LaLuCo2Si2 (Imma)

LaLuCo2Si2 was modelled from LaCoSi (P4/nmm) by replacing 50% of the La by Lu in an ordered pattern.

We optimised the atoms and lattice with plane-wave r2SCAN in our DFT code, keeping the symmetry. For comparison we relaxed it with PBEsol (our DFT code), the machine-learned potential PET-OMat-S and the hybrid HSE06 (our DFT code).

Computing times, on virtual CPUs of a shared AMD EPYC server
Method | k-points | One run
r2SCAN (our DFT code) | 6×6×6 | 1.9 min on 1 CPU
PBEsol (our DFT code) | 6×6×6 | 66 s on 1 CPU
rMS-RPBEl (VASP) | 6×6×6 | not given
r2SCAN (our DFT code, second run) | 6×6×6 | 66 s on 1 CPU
HSE06 (our DFT code) | 6×6×6 | 94 s on 8 CPUs
PET-OMat-S | n/a | under 1 s on 1 CPU
One run is the wall time to compute the 12-atom cell from scratch, at fixed geometry with those k-points, plus any analysis of its bands, orbitals and charges, which differs between methods.

The properties listed below are for a state with no moment on Co. The density of states is a broadened average over interpolated bands, and can be 20% or more from the value at the Fermi level itself.

The crystal is orthorhombic (Imma). Its primitive cell in POSCAR format:
LaLuCo2Si2
1.0
-3.8544 3.8544 0
-3.8439 -3.8439 0
3.8492 -0.0053 7.4952
Si Co Lu La
4 4 2 2
Direct
0.1686 0.1686 0.8372
0.6666 0.6666 0.8332
0.3314 0.8314 0.1628
0.8334 0.3334 0.1668
0.0006 0 0
0.4994 0.5 0
0.0006 0.5 0
0.4994 0 0
0.8909 0.8909 0.2819
0.6091 0.1091 0.7181
0.4174 0.4174 0.3347
0.0826 0.5826 0.6653

At 0 K, r2SCAN finds no imaginary vibration at the zone centre.

Property | r2SCAN | PBEsol | PET-OMat-S | HSE06
Formation energy (eV/atom) | −0.659 | −0.741 | −0.683 | −0.602
Volume per atom (Å³) | 18.51 | 17.65 | 18.17 | 18.54
Bulk modulus (GPa) | n/a | 66 | 71 | n/a
Density of states within 0.4 eV of E_F (states/eV per atom) | 0.47 | 0.69 | n/a | n/a
Shear modulus (GPa) | n/a | 35 | 44 | n/a
Debye temperature from elasticity (K) | n/a | 271 | 307 | n/a

It has no band gap in r2SCAN.